Trigonal Mn2PI from first principles

The starting structure is that of ZnTe (P6_3mc), with Te replaced by equal parts of P and I and Zn replaced by Mn in one ordered arrangement.

Structure relaxed by rVV10 in our DFT code. Also run on that structure: r2SCAN (VASP) and LDA (VASP).

Computing times, on virtual CPUs of a shared Intel Xeon (Granite Rapids) server
Method | k-points | One run
rVV10 (our DFT code) | 11×11×6 | 3.9 min on 1 CPU
LDA (VASP) | 11×11×6 | not given
r2SCAN (VASP) | 11×11×6 | not given
HSE03 (our DFT code) | 6×6×3 | 2.2 min on 2 CPUs
One run is the wall time to compute the 4-atom cell from scratch, at fixed geometry with those k-points, plus any analysis of its bands, orbitals and charges, which differs between methods.

A machine-learned potential finds that this structure, once disturbed, distorts and gains at least 52 meV per atom. The density of states is a broadened average over interpolated bands, and can be 20% or more from the value at the Fermi level itself. The formation energy's elemental references include the I2 molecule, antiferromagnetic fcc Mn and orthorhombic P. The Fermi velocity is from interpolated bands, which at times puts it 10 to 20% too low. Bulk Mn2PI was computed with one antiparallel order, which can lower its symmetry. At its relaxed geometry under PBE, the parallel order ends about 365 meV per magnetic atom higher, and no other order was tried. The geometry comes from the rVV10 functional, which tends to make lattice constants too large, by up to about 3%.

data_Mn2PI
_symmetry_space_group_name_H-M 'P3m1'
_symmetry_Int_Tables_number 156
_cell_length_a 4.015
_cell_length_b 4.015
_cell_length_c 6.95
_cell_angle_alpha 90
_cell_angle_beta 90
_cell_angle_gamma 120
loop_
_atom_site_label
_atom_site_fract_x
_atom_site_fract_y
_atom_site_fract_z
P1 0.3333 0.6667 0.4249
Mn1 0.3333 0.6667 0.1004
Mn2 0.6667 0.3333 0.3426
I1 0.6667 0.3333 0.8821

Formation energy (eV/atom): rVV10 gives −0.098
Spin moment per atom (μB): rVV10 gives 0.01, r2SCAN gives 0.00, LDA gives 0.02
Volume per atom (Å³): rVV10 gives 24.25
Density of states at E_F (states/eV per atom): rVV10 gives 0.49, r2SCAN gives 0.22, LDA gives 0.59
Mean Fermi velocity (10⁵ m/s): rVV10 gives 1.7, r2SCAN gives 1.9, LDA gives 1.7

It has no band gap in rVV10, and the states at the Fermi level are mainly Mn d.